Li4Au2GaPb (R3m)

The starting structure is that of Li2AuGa (F-43m), with half of the Ga replaced by Pb in one ordered arrangement.

How was it computed?
The geometry is from PBE (VASP, 520 eV cutoff) under symmetry constraints. Values from the machine-learned potential MACE-MPA-0 follow a separate relaxation.

Computing times, on virtual CPUs of a shared server
Method | k-points | One run
PBE (VASP) | 9×9×9 | 2.9 min on 2 CPUs
MACE-MPA-0 | n/a | under 1 s on 1 CPU
One run is the wall time to compute the 8-atom cell from scratch, at fixed geometry with those k-points, plus any analysis of its bands, orbitals and charges, which differs between methods.

The density of states is a broadened average over interpolated bands, and can be 20% or more from the value at the Fermi level itself. The k-mesh alone can make changes of about 3% in the density of states, so its trend here is hardly resolved.

What does the calculation predict?
Property | Method and value
Formation energy (eV/atom) | PBE gives −0.459, MACE-MPA-0 gives −0.458
Volume per atom (Å³) | PBE gives 17.06, MACE-MPA-0 gives 16.98
Bulk modulus (GPa) | MACE-MPA-0 gives 49
Density of states at E_F (states/eV per atom) | PBE gives 0.29

It has no band gap in PBE.

What is known of its stability?
At 0 K, MACE-MPA-0 finds a vibration that is very soft or unstable.

Where are the atoms?
The crystal is trigonal (R3m). Its primitive cell in POSCAR format:
Li4Au2GaPb
1.0
0 2.2746 -3.9396
0 -4.5491 0
-7.6133 0 2.6264
Li Ga Au Pb
4 1 2 1
Direct
0.2562 0.6281 0.8844
0.501 0.2505 0.7515
0.2353 0.1177 0.353
0.4949 0.7475 0.2424
0.0034 0.0017 0.0051
0.7746 0.8873 0.6619
0.7369 0.3685 0.1054
0.9976 0.4988 0.4964